Relaxed structures: RbYS2

Biaxial strain was applied to RbYS2 in the (0001) plane. Positive strain is tensile. The atoms and the rest of the lattice relaxed, so that the only stress is the imposed one.

RbYS2 (R-3m), -1% biaxial strain in the (0001) plane, relaxed in PBEsol (Quantum ESPRESSO):
{"group": "R-3m", "cell": {"a": 3.977, "c": 22.799}, "sites": [["Rb", "3a", 0, 0, 0], ["S", "6c", 0, 0, 0.2316], ["Y", "3b", 0, 0, 0.5]]}

RbYS2 (R-3m), -2% biaxial strain in the (0001) plane, relaxed in PBEsol (Quantum ESPRESSO):
{"group": "R-3m", "cell": {"a": 3.937, "c": 22.942}, "sites": [["Rb", "3a", 0, 0, 0], ["S", "6c", 0, 0, 0.2319], ["Y", "3b", 0, 0, 0.5]]}

RbYS2 (R-3m), -3% biaxial strain in the (0001) plane, relaxed in PBEsol (Quantum ESPRESSO):
{"group": "R-3m", "cell": {"a": 3.896, "c": 23.082}, "sites": [["Rb", "3a", 0, 0, 0], ["S", "6c", 0, 0, 0.2323], ["Y", "3b", 0, 0, 0.5]]}

RbYS2 (R-3m), -3% biaxial strain in the (0001) plane, other dimensions held, relaxed in PBEsol (Quantum ESPRESSO):
{"group": "R-3m", "cell": {"a": 3.896, "c": 22.656}, "sites": [["Rb", "3a", 0, 0, 0], ["S", "6c", 0, 0, 0.2328], ["Y", "3b", 0, 0, 0.5]]}
